Crystal record: Y4IrNi3 (I4/mmm)

This crystal was derived from Y4RuNi3 (P4/mmm) by rearranging the Ni and Ru atoms into a pattern of space group I4/mmm, then replacing Ru by Ir.

r2SCAN: meta-GGA DFT (our DFT code), gave the structure
HSE06: hybrid DFT (our DFT code), relaxed for itself
PBEsol: plane-wave DFT (our DFT code), relaxed for itself

Computing times, on virtual CPUs of a shared AMD EPYC server
Method | k-points | One run
r2SCAN (our DFT code) | 7×7×7 | 1.7 min on 2 CPUs
PBEsol (our DFT code) | 7×7×7 | 1.8 min on 1 CPU
mBEEF (VASP) | 7×7×7 | not given
r2SCAN+rVV10 (our DFT code) | 7×7×7 | 3.2 min on 6 CPUs
HSE06 (our DFT code) | 7×7×7 | 1.8 min on 16 CPUs
One run is the wall time to compute the 16-atom cell from scratch, at fixed geometry with those k-points, plus any analysis of its bands, orbitals and charges, which differs between methods.

The properties listed below are for a state with no moment on Ni. HSE06 tends to make a metal's bands too wide and its moments too large, so a GGA is often nearer to measurement. The density of states is a broadened average over interpolated bands, and can be 20% or more from the value at the Fermi level itself.

The crystal is tetragonal (I4/mmm). Its primitive cell in POSCAR format:
Y4IrNi3
1.0
-4.779 0 0
0 -4.779 0
2.3895 2.3895 13.5598
Ni Ir Y
6 2 8
Direct
0.0014 0.5014 0.0027
0.5001 0.0001 0.0002
0.1236 0.6236 0.2473
0.6249 0.1249 0.2498
0.3765 0.8765 0.753
0.7485 0.2485 0.497
0.8753 0.3753 0.7506
0.2497 0.7497 0.4994
0.0625 0.0625 0.125
0.5625 0.5625 0.125
0.4383 0.4383 0.8766
0.9383 0.9383 0.8766
0.1867 0.1867 0.3734
0.6867 0.6867 0.3734
0.3125 0.3125 0.625
0.8125 0.8125 0.625

Property | r2SCAN | HSE06 | PBEsol
Formation energy (eV/atom) | −0.490 | −0.529 | −0.473
Volume per atom (Å³) | 19.36 | 19.37 | 18.79
Bulk modulus (GPa) | n/a | n/a | 105
Density of states within 0.4 eV of E_F (states/eV per atom) | 0.60 | 0.49 | 0.62

It has no band gap in r2SCAN, and the states at the Fermi level are mainly Y d and Ni d. It has none in HSE06 either.

At 0 K, PBEsol finds no imaginary vibration at the zone centre.